Relaxed structures: InGa2PAs2

In InGa2PAs2, every P atom was replaced by N or Sb. Each began in the structure of InGa2PAs2, and the atoms and the lattice relaxed within its symmetry.

InGa2PAs2 (P3m1), relaxed in PBE (VASP):
{"group": "P3m1", "cell": {"a": 4.108, "c": 10.126}, "sites": [["As", "1b", "1/3", "2/3", 0.7346], ["As", "1c", "2/3", "1/3", 0.1012], ["Ga", "1a", 0, 0, 0.6534], ["Ga", "1c", "2/3", "1/3", 0.3459], ["In", "1b", "1/3", "2/3", 0.9976], ["P", "1a", 0, 0, 0.4173]]}

InGa2SbAs2 (P3m1), relaxed in PBE (VASP):
{"group": "P3m1", "cell": {"a": 4.287, "c": 10.503}, "sites": [["As", "1b", "1/3", "2/3", 0.7444], ["As", "1c", "2/3", "1/3", 0.09], ["Ga", "1a", 0, 0, 0.6732], ["Ga", "1c", "2/3", "1/3", 0.3262], ["In", "1b", "1/3", "2/3", 0.9998], ["Sb", "1a", 0, 0, 0.4165]]}
